Trigonal Y4Te3 from first principles

Y4Te3 was built from Bi4Te3 (R-3m) by replacing Bi by Y.

Method
r2SCAN+rVV10: meta-GGA DFT (our DFT code), gave the structure
rVV10: plane-wave DFT (Quantum ESPRESSO), relaxed for itself
LDA: plane-wave DFT (our DFT code), relaxed for itself

Computing times, on virtual CPUs of a shared Intel Xeon (Granite Rapids) server
Method | k-points | One run
r2SCAN+rVV10 (our DFT code) | 8×8×8 | 4.2 min on 1 CPU
r2SCAN+rVV10 (VASP) | 8×8×8 | not given
rVV10 (Quantum ESPRESSO) | 8×8×8 | not given
LDA (our DFT code) | 8×8×8 | 1.9 min on 1 CPU
r2SCAN (VASP) | 8×8×8 | not given
One run is the wall time to compute the 7-atom cell from scratch, at fixed geometry with those k-points, plus any analysis of its bands, orbitals and charges, which differs between methods.

The density of states is a broadened average over interpolated bands, and can be 20% or more from the value at the Fermi level itself.

Structure
The crystal is trigonal (R-3m). Its primitive cell in extended XYZ format, in Å:
7
Lattice="4.1722 0 0 -2.0861 -3.6133 0 0 2.4088 -14.0823" pbc="T T T"
Te 0 0 0
Te 0 -2.409 -3.754
Te 2.086 1.204 -10.328
Y 2.086 -1.204 -1.912
Y 0 0 -12.17
Y 2.086 -1.204 -8.404
Y 0 0 -5.678

Properties
Method | Formation energy (eV/atom) | Volume per atom (Å³) | Density of states at E_F (states/eV per atom)
r2SCAN+rVV10 | −1.315 | 30.33 | 0.59
rVV10 | −1.047 | 31.17 | 0.70
LDA | −1.174 | 28.53 | 0.61

It has no band gap in r2SCAN+rVV10, and the states at the Fermi level are mainly Y d.